Trigonal PtSi4C4Sn from first principles

This crystal was derived from GeSi4C4Sn (P3m1; itself made from SiC by substitution) by replacing Ge by Pt.

How was it computed?
We optimised the atoms and lattice with plane-wave PBEsol in our DFT code, keeping the symmetry. For comparison we relaxed it with the machine-learned potential PET-OMat-S and r2SCAN (our DFT code).

Computing times, on virtual CPUs of a shared AMD EPYC server
Method | k-points | One run
PBEsol (our DFT code) | 11×11×2 | 24 s on 1 CPU
r2SCAN (our DFT code) | 11×11×2 | 20 s on 1 CPU
r2SCAN-L (VASP) | 11×11×2 | not given
HSE06 (our DFT code) | 10×10×2 | 85 s on 2 CPUs
PET-OMat-S | n/a | under 1 s on 1 CPU
One run is the wall time to compute the 10-atom cell from scratch, at fixed geometry with those k-points, plus any analysis of its bands, orbitals and charges, which differs between methods.

The formation energy's elemental references include diamond-cubic C. The density of states is a broadened average over interpolated bands, and can be 20% or more from the value at the Fermi level itself.

Where are the atoms?
data_PtSi4C4Sn
_symmetry_space_group_name_H-M 'P3m1'
_symmetry_Int_Tables_number 156
_cell_length_a 3.174
_cell_length_b 3.174
_cell_length_c 14.499
_cell_angle_alpha 90
_cell_angle_beta 90
_cell_angle_gamma 120
loop_
_atom_site_label
_atom_site_fract_x
_atom_site_fract_y
_atom_site_fract_z
C1 0 0 0.8993
C2 0.6667 0.3333 0.3832
C3 0 0 0.5553
C4 0.3333 0.6667 0.7288
Si1 0 0 0.4261
Si2 0 0 0.7724
Si3 0.6667 0.3333 0.2546
Si4 0.3333 0.6667 0.5991
Pt1 0.3333 0.6667 0.1582
Sn1 0.3333 0.6667 0.9731

What does the calculation predict?
Property | Method and value
Formation energy (eV/atom) | PBEsol gives −0.026, PET-OMat-S gives −0.013, r2SCAN gives −0.074
Volume per atom (Å³) | PBEsol gives 12.65, PET-OMat-S gives 12.97, r2SCAN gives 12.74
Bulk modulus (GPa) | PET-OMat-S gives 158, r2SCAN gives 180
Density of states at E_F (states/eV per atom) | PBEsol gives 0.15, r2SCAN gives 0.13
Shear modulus (GPa) | PET-OMat-S gives 65, r2SCAN gives 71

It has no band gap in PBEsol. It has none in HSE06 either.

What is known of its stability?
At 0 K, PBEsol finds no imaginary vibration at the zone centre.